CsKLi2O2 (Cm)

This crystal was built from CsRbIn2O2 (Cm) by replacing Rb by K, then replacing In by Li.

The geometry is from HSE06 (420 eV cutoff) under symmetry constraints. Values from r2SCAN and the machine-learned potential MACE-MPA-0 follow a separate relaxation.

Computing times, on virtual CPUs of a shared Intel Xeon server
Method | k-points | One run
HSE06 | 4×3×4 | 77 s on 1 CPU
r2SCAN | 7×4×7 | 2.2 min on 1 CPU
r2SCAN+D3(BJ) | 7×4×7 | 51 s on 1 CPU
DD-r2SCANH | 4×2×4 | 1.7 min on 1 CPU
MACE-MPA-0 | n/a | under 1 s on 1 CPU
One run is the wall time to compute the 6-atom cell from scratch, at fixed geometry with those k-points, plus any analysis of its bands, orbitals and charges, which differs between methods. One run of DD-r2SCANH leaves out the run for its permittivity. Semilocal runs correct the energies, forces and stresses of HSE06 for a coarse k-mesh, and a single run's time leaves them out.

An atom moved by 0.8 Å as the cell relaxed, so its bonds may not be those that it was built with. The cell's proportions changed by 52% as it relaxed. The HSE06 k-mesh is coarse, which can put its gap about 0.05 eV off.

The crystal is monoclinic (Cm). Its primitive cell in JSON:
{"lattice_angstrom": [[0.0, 3.535, 0.0], [-6.503, 0.0, -0.5981], [2.5349, -1.7675, 4.9776]], "species": ["O", "O", "K", "Li", "Li", "Cs"], "fractional": [[0.6365, 0.8555, 0.273], [0.1594, 0.4827, 0.3187], [0.7905, 0.3347, 0.581], [0.6321, 0.5577, 0.2641], [0.1525, 0.7729, 0.305], [0.9586, 0.9649, 0.9172]]}

At 0 K, HSE06 finds no imaginary vibration at the zone centre, though PBEsol in a DFT program finds almost no stiffness against one strain.

Property | Method and value
Band gap (eV) | HSE06 gives 3.32, r2SCAN gives 2.52
Formation energy (eV/atom) | HSE06 gives −1.364, r2SCAN gives −1.507, MACE-MPA-0 gives −1.458
Volume per atom (Å³) | HSE06 gives 18.18, r2SCAN gives 17.99, MACE-MPA-0 gives 19.00
Bulk modulus (GPa) | MACE-MPA-0 gives 27
Harmonic-mean electron mass (m_e) | r2SCAN gives 0.487

The hybrid DD-r2SCANH in a DFT program disagrees on the band gap, giving 4.85 eV.